Relaxed structures: Ga2PSb

One point defect at a time was put into Ga2PSb: P-on-Ga antisite (site 5 of 6); Sb vacancy (site 2 of 3). The perfect cell has 24 atoms. Its lattice was held, and the atoms relaxed.

Ga2PSb (P1), relaxed in r2SCAN:
24
Lattice="0 -8.1873 0 2.3767 -4.0937 -6.6931 8.2421 -2.0468 6.6661" pbc="T T T"
Ga 2.43 -8.187 -6.514
Ga 2.43 -4.094 -6.514
Ga 4.89 -12.282 -3.38
Ga 4.89 -8.188 -3.38
Sb 3.535 -10.234 -2.551
Sb 3.535 -6.141 -2.551
P 7.101 -12.28 -2.528
P 7.101 -8.186 -2.528
Ga 7.211 -12.281 -0.139
Ga 7.211 -8.188 -0.139
Ga 3.352 -6.141 0.073
Ga 3.352 -2.047 0.073
P 9.469 -12.28 0.732
P 9.469 -8.187 0.732
Sb 5.891 -10.234 0.814
Sb 5.891 -6.141 0.814
P 2.336 -8.187 0.922
P 2.336 -4.093 0.922
Ga 9.38 -12.282 3.085
Ga 9.38 -8.188 3.085
Ga 5.773 -6.14 3.437
Ga 5.773 -2.046 3.437
Sb 8.249 -10.234 4.201
Sb 8.249 -6.141 4.201

Ga2PSb (P1), relaxed in PBEsol:
24
Lattice="0 -8.163 0 2.3674 -4.0815 -6.6707 8.2109 -2.0407 6.6441" pbc="T T T"
Ga 2.423 -8.163 -6.485
Ga 2.423 -4.081 -6.485
Ga 4.873 -12.246 -3.364
Ga 4.873 -8.164 -3.364
P 7.077 -12.243 -2.522
Sb 3.516 -10.204 -2.542
P 7.077 -8.162 -2.522
Sb 3.516 -6.123 -2.542
Ga 7.183 -12.245 -0.144
Ga 7.183 -8.164 -0.144
Ga 3.333 -6.122 0.075
Ga 3.333 -2.041 0.075
P 9.432 -12.244 0.72
P 9.432 -8.162 0.72
Sb 5.868 -10.204 0.81
Sb 5.868 -6.122 0.81
P 2.329 -8.163 0.925
P 2.329 -4.081 0.925
Ga 9.339 -12.245 3.066
Ga 9.339 -8.164 3.066
Ga 5.753 -6.122 3.427
Ga 5.753 -2.04 3.427
Sb 8.223 -10.204 4.193
Sb 8.223 -6.122 4.193

A neutral P-on-Ga antisite (site 5 of 6) in Ga2PSb (P1), 24-atom cell, relaxed in r2SCAN:
24
Lattice="0 -8.1873 0 2.3767 -4.0937 -6.6931 8.2421 -2.0468 6.6661" pbc="T T T"
Ga 2.412 -8.165 -6.517
Ga 2.438 -4.107 -6.495
Ga 4.926 -12.27 -3.375
Ga 4.918 -8.196 -3.392
Sb 3.585 -6.141 -2.556
P 7.127 -12.284 -2.529
Sb 3.555 -10.233 -2.545
P 7.116 -8.184 -2.532
Ga 7.213 -12.281 -0.147
Ga 7.198 -8.195 -0.146
P 3.23 -6.158 0.085
Ga 3.357 -2.053 0.086
P 9.479 -12.286 0.728
Sb 5.895 -10.239 0.816
P 9.451 -8.171 0.752
Sb 5.802 -6.144 0.756
P 2.344 -8.263 0.947
P 2.314 -4.003 0.937
Ga 9.402 -12.281 3.078
Ga 9.395 -8.186 3.113
Ga 5.755 -6.14 3.403
Ga 5.805 -2.05 3.437
Sb 8.277 -10.241 4.219
Sb 8.239 -6.131 4.179

A neutral P-on-Ga antisite (site 5 of 6) in Ga2PSb (P1), 24-atom cell, relaxed in PBEsol:
24
Lattice="0 -8.163 0 2.3674 -4.0815 -6.6707 8.2109 -2.0407 6.6441" pbc="T T T"
Ga 2.399 -8.163 -6.507
Ga 2.442 -4.084 -6.46
Ga 4.926 -12.204 -3.359
Ga 4.914 -8.2 -3.376
Sb 3.583 -6.119 -2.622
P 7.105 -12.249 -2.505
Sb 3.53 -10.205 -2.511
P 7.095 -8.155 -2.514
Ga 7.166 -12.244 -0.137
Ga 7.161 -8.165 -0.144
P 3.212 -6.116 0.029
Ga 3.348 -2.045 0.115
P 9.427 -12.26 0.723
P 9.42 -8.149 0.733
Sb 5.879 -10.205 0.837
Sb 5.735 -6.121 0.767
P 2.364 -8.184 0.947
P 2.333 -4.061 0.926
Ga 9.363 -12.243 3.066
Ga 9.35 -8.168 3.082
Ga 5.71 -6.121 3.412
Ga 5.78 -2.04 3.449
Sb 8.254 -10.211 4.217
Sb 8.205 -6.118 4.151

A neutral Sb vacancy (site 2 of 3) in Ga2PSb (P1), 24-atom cell, relaxed in r2SCAN:
23
Lattice="0 -8.1873 0 2.3767 -4.0937 -6.6931 8.2421 -2.0468 6.6661" pbc="T T T"
Ga 2.491 -12.278 -6.54
Ga 4.772 -8.094 -3.3
Ga 4.802 -4.196 -3.275
P 7.077 -12.288 -2.615
P 7.068 -8.192 -2.586
Sb 3.505 -10.249 -2.529
Sb 3.526 -6.136 -2.157
Ga 7.384 -12.075 -0.309
Ga 7.409 -8.387 -0.267
Ga 0.073 -4.078 0.02
Ga 3.289 -2.051 0.103
Ga 3.673 -6.129 0.617
P 9.524 -12.269 0.689
Sb 5.869 -10.231 0.813
P 9.543 -8.18 0.77
P 2.349 -8.214 1.034
P 2.34 -4.087 0.991
Ga 5.448 -6.136 2.871
Ga 9.362 -12.314 3.055
Ga 9.424 -8.148 3.183
Ga 5.78 -2.059 3.463
Sb 7.988 -6.134 3.965
Sb 8.268 -10.245 4.184

A neutral Sb vacancy (site 2 of 3) in Ga2PSb (P1), 24-atom cell, relaxed in PBEsol:
23
Lattice="0 -8.163 0 2.3674 -4.0815 -6.6707 8.2109 -2.0407 6.6441" pbc="T T T"
Ga 2.488 -12.24 -6.514
Ga 4.757 -8.057 -3.293
Ga 4.793 -4.195 -3.266
P 7.058 -12.244 -2.612
P 7.042 -8.174 -2.583
Sb 3.493 -10.219 -2.52
Sb 3.495 -6.114 -2.131
Ga 7.335 -12.073 -0.296
Ga 7.365 -8.336 -0.255
Ga 0.074 -4.066 0.022
Ga 3.274 -2.043 0.105
Ga 3.687 -6.109 0.628
P 9.49 -12.234 0.677
Sb 5.846 -10.201 0.812
P 9.513 -8.154 0.765
P 2.35 -8.182 1.031
P 2.335 -4.077 0.986
Ga 5.42 -6.116 2.844
Ga 9.33 -12.29 3.034
Ga 9.386 -8.116 3.164
Ga 5.756 -2.054 3.454
Sb 7.934 -6.114 3.959
Sb 8.244 -10.219 4.17
